Crystal record: Ru2InPb3 (Fmmm)

This crystal was modelled from RuSn2 (I4/mcm) by replacing Sn by In, then replacing 75% of the In by Pb in an ordered pattern.

How was it computed?
Structure relaxed by r2SCAN in our DFT code. Relaxed separately: the hybrid HSE06 (our DFT code), PBEsol (our DFT code) and the machine-learned potential PET-OMAD-S.

Computing times, on virtual CPUs of a shared Intel Xeon server
Method | k-points | One run
r2SCAN (our DFT code) | 8×8×8 | 2.4 min on 1 CPU
r2SCAN (VASP) | 8×8×8 | not given
PBEsol (our DFT code) | 8×8×8 | 87 s on 1 CPU
r2SCAN+SOC (our DFT code) | 8×8×8 | 4.7 min on 2 CPUs
HSE06 (our DFT code) | 7×7×7 | 2.1 min on 6 CPUs
PET-OMAD-S | n/a | under 1 s on 1 CPU
PBEsol+DMFT (w2dynamics) | 8×8×8 | not given
One run is the wall time to compute the 6-atom cell from scratch, at fixed geometry with those k-points, plus any analysis of its bands, orbitals and charges, which differs between methods. DMFT's k-points and times are for primitive cells, which can have fewer atoms, and one run covers its bands and all the iterations of its loop.

A machine-learned potential finds that this structure, once disturbed, distorts and gains at least 167 meV per atom. HSE06 tends to make a metal's bands too wide and its moments too large, so a GGA is often nearer to measurement. The density of states is a broadened average over interpolated bands, and can be 20% or more from the value at the Fermi level itself.

Where are the atoms?
The crystal is orthorhombic (Fmmm). Its primitive cell in extended XYZ format, in Å:
6
Lattice="3.3441 -3.3441 -3.192 -3.2784 -3.2784 -3.192 -3.3441 3.3441 -3.192" pbc="T T T"
Ru 0 0 -4.788
Ru 0 0 -1.596
Pb -1.672 1.672 -3.192
Pb 1.672 -1.672 -3.192
Pb -1.639 -1.639 -6.384
In -1.639 -1.639 -3.192

What does the calculation predict?
Method | Formation energy (eV/atom) | Volume per atom (Å³) | Density of states within 0.4 eV of E_F (states/eV per atom)
r2SCAN | 0.306 | 23.33 | 0.79
HSE06 | 0.284 | 22.93 | 0.62
PBEsol | 0.361 | 22.89 | 0.83
PET-OMAD-S | 0.357 | 22.80 | n/a

It has no band gap in r2SCAN. It has none in HSE06 either. GAM in the program VASP disagrees on the volume per atom, giving 25.15 Å³. Dynamical mean-field theory (PBEsol+DMFT in w2dynamics; U = 4.7 eV and J = 0.62 eV on Ru d) describes the paramagnet at 600 K. Such results depend on U and J. The paramagnet is a Fermi liquid. It has a mass enhancement of 1.2 and no large unscreened d moment.

What is known of its stability?
At 0 K, PBEsol finds it unstable, with imaginary vibration at the zone centre (down to 47i cm⁻¹). In r2SCAN it is unstable against its elements.